Hg5Zn3S4Se4 (Cm)

Hg5Zn3S4Se4 was built from Cd5Zn3S4Se4 (Cm; itself made from CdS by substitution) by replacing Cd by Hg.

Method
The geometry is from r2SCAN (VASP, 450 eV cutoff) under symmetry constraints. Single-point runs followed with the hybrid HSE06+D3(BJ) (VASP). Values from PBEsol (VASP) and the machine-learned potential PET-MAD-S 1.6 follow a separate relaxation.

Computing times, on virtual CPUs of a shared Intel Xeon server
Method | k-points | One run
r2SCAN (VASP) | 6×3×6 | not given
r2SCAN (GPAW) | 6×3×6 | 85 min on 8 CPUs
PBEsol (VASP) | 6×3×6 | not given
revTPSS (VASP) | 6×3×6 | not given
HSE06+D3(BJ) (VASP) | 3×2×3 | not given
PET-MAD-S 1.6 | n/a | under 1 s on 1 CPU
One run is the wall time to compute the 16-atom cell from scratch, at fixed geometry with those k-points, plus any analysis of its bands, orbitals and charges, which differs between methods.

Spin-orbit coupling is left out of the properties listed below, though the crystal holds Hg. The formation energy's elemental references include the S8 molecule.

Structure
The crystal is monoclinic, Cm (No. 8), with a = 27.389 Å, b = 4.119 Å, c = 7.165 Å, β = 95.1°. Its sites are S 2a (0.0971, 0, 0.034), 2a (0.4690, 0, 0.168), 2a (0.8337, 0, 0.271), 2a (0.6056, 0, 0.533); Zn 2a (0.7483, 0, 0.248), 2a (0.1260, 0, 0.366), 2a (0.6217, 0, 0.882); Se 2a (0.7110, 0, 0.925), 2a (0.2163, 0, 0.383), 2a (0.9704, 0, 0.650), 2a (0.3413, 0, 0.786); Hg 2a (0.0018, 0, 0.008), 2a (0.3764, 0, 0.143), 2a (0.5134, 0, 0.501), 2a (0.8732, 0, 0.605), 2a (0.2448, 0, 0.745).

Stability
At 0 K, PET-MAD-S 1.6 finds no imaginary vibration in a supercell of 32 atoms.

Properties
Property | r2SCAN | HSE06+D3(BJ) | PBEsol | PET-MAD-S 1.6
Band gap (eV) | 0.08 | 0.65 | 0.00 | n/a
Formation energy (eV/atom) | −0.433 | n/a | −0.351 | −0.463
Volume per atom (Å³) | 25.16 | n/a | 24.66 | 25.20
Bulk modulus (GPa) | n/a | n/a | n/a | 55

The r2SCAN gap is so narrow that the bands may be crossed or inverted.